La2AlCd (P4/mmm)

This crystal was derived from La2InGa (P4/mmm) by replacing Ga by Cd, then replacing In by Al.

How was it computed?
We optimised the atoms and lattice with plane-wave r2SCAN in our DFT code, keeping the symmetry. We then ran all-electron PBEsol+SOC (FLEUR) on the result. For comparison we relaxed it with the hybrid HSE06 (our DFT code) and PBEsol (our DFT code).

Computing times, on virtual CPUs of a shared AMD EPYC server
Method | k-points | One run
r2SCAN (our DFT code) | 11×11×5 | 38 s on 1 CPU
r2SCAN (VASP) | 11×11×5 | not given
PBEsol (our DFT code) | 11×11×5 | 32 s on 1 CPU
PBEsol+SOC (FLEUR) | 11×11×5 | not given
r2SCAN+D4 (VASP) | 11×11×5 | not given
HISS (our DFT code) | 9×9×4 | 78 s on 4 CPUs
HSE06 (our DFT code) | 9×9×4 | 66 s on 4 CPUs
RPA@r2SCAN (VASP) | n/a | not given
One run is the wall time to compute the 4-atom cell from scratch, at fixed geometry with those k-points, plus any analysis of its bands, orbitals and charges, which differs between methods. The RPA's time for a cell covers about twenty starts of its program, on the primitive cell and several k-meshes, which count as one run.

The Fermi velocity is from interpolated bands, which at times puts it 10 to 20% too low. HSE06 tends to make a metal's bands too wide and its moments too large, so a GGA is often nearer to measurement. The density of states is a broadened average over interpolated bands, and can be 20% or more from the value at the Fermi level itself.

Where are the atoms?
The crystal is tetragonal (P4/mmm). Its primitive cell in fractional coordinates:
a, b, c = 3.813, 3.813, 7.983 Å; α, β, γ = 90°, 90°, 90°
Cd 0.5 0.5 0.5
Al 0.5 0.5 0
La 0 0 0.237
La 0 0 0.763

What does the calculation predict?
Property | r2SCAN | HSE06 | PBEsol | PBEsol+SOC
Formation energy (eV/atom) | −0.392 | −0.425 | −0.331 | n/a
Volume per atom (Å³) | 29.02 | 29.11 | 27.52 | n/a
Bulk modulus (GPa) | n/a | 48 | 50 | n/a
Density of states at E_F (states/eV per atom) | 0.68 | 0.51 | 0.84 | 0.90
Shear modulus (GPa) | n/a | 27 | 22 | n/a
Debye temperature from elasticity (K) | n/a | 230 | 207 | n/a
Highest phonon at Γ (cm⁻¹) | 204 | 208 | 205 | n/a
Mean Fermi velocity (10⁵ m/s) | 3.2 | 3.9 | 3.1 | 2.7

It has no band gap in r2SCAN. It has none in HISS or HSE06 either.

What is known of its stability?
At 0 K, r2SCAN finds no imaginary vibration at the zone centre, though the machine-learned potential PET-OMat-S finds a vibration that is very soft or unstable. The RPA's numerical error is about 5 meV per atom in a crystal with a clear gap and 15 in one without, or at times three times that, so it doesn't resolve smaller differences. In RPA@r2SCAN (VASP), at the r2SCAN geometry, this crystal's formation energy from the elements is −0.351 eV/atom.